Crystal record: ScTi2AsO6 (R3)

This crystal was built from ScTi2VO6 (R3) by replacing V by As.

Method
r2SCAN: meta-GGA DFT (VASP), gave the structure
PBEsol: plane-wave DFT (VASP), relaxed for itself
SevenNet-l3i5: machine-learned potential, relaxed for itself

Computing times, on virtual CPUs of a shared Intel Xeon server
Method | k-points | One run
r2SCAN (VASP) | 7×7×7 | not given
r2SCAN (GPAW) | 7×7×7 | 8.5 min on 8 CPUs
PBEsol (VASP) | 7×7×7 | not given
MS0 (VASP) | 7×7×7 | not given
HSE06 (VASP) | 4×4×4 | not given
SevenNet-l3i5 | n/a | under 1 s on 1 CPU
One run is the wall time to compute the 10-atom cell from scratch, at fixed geometry with those k-points, plus any analysis of its bands, orbitals and charges, which differs between methods.

r2SCAN tends to overstate a metal's moments. Bulk ScTi2AsO6 was computed with parallel spins. At its relaxed geometry under PBEsol, one antiparallel start ends about 25 meV per magnetic atom higher, and no other order was tried.

Properties
Property | Method and value
Formation energy (eV/atom) | r2SCAN gives −2.732, PBEsol gives −2.593
Spin moment per atom (μB) | r2SCAN gives 0.20, PBEsol gives 0.20
Volume per atom (Å³) | r2SCAN gives 11.94, PBEsol gives 11.44, SevenNet-l3i5 gives 12.27
Bulk modulus (GPa) | SevenNet-l3i5 gives 97

It has no band gap in r2SCAN, and the states at the Fermi level are mainly Ti d. PBEsol+DMFT in the program w2dynamics has no result, as it moved more charge than its fixed density allows.

Stability
At 0 K, SevenNet-l3i5 finds no imaginary vibration in a supercell of 80 atoms.

Structure
The crystal is trigonal (R3). Its primitive cell in extended XYZ format, in Å:
10
Lattice="0 3.1003 -4.7819 2.685 -1.5502 -4.7819 -2.685 -1.5502 -4.7819" pbc="T T T"
O -0.814 -1.273 -8.669
O -0.696 1.341 -8.669
O 1.509 -0.068 -8.669
O 1.065 1.976 -6.313
O 1.179 -1.911 -6.313
O -2.244 -0.066 -6.313
Sc 0 0 -0.052
Ti 0 0 -2.832
Ti 0 0 -10.288
As 0 0 -7.527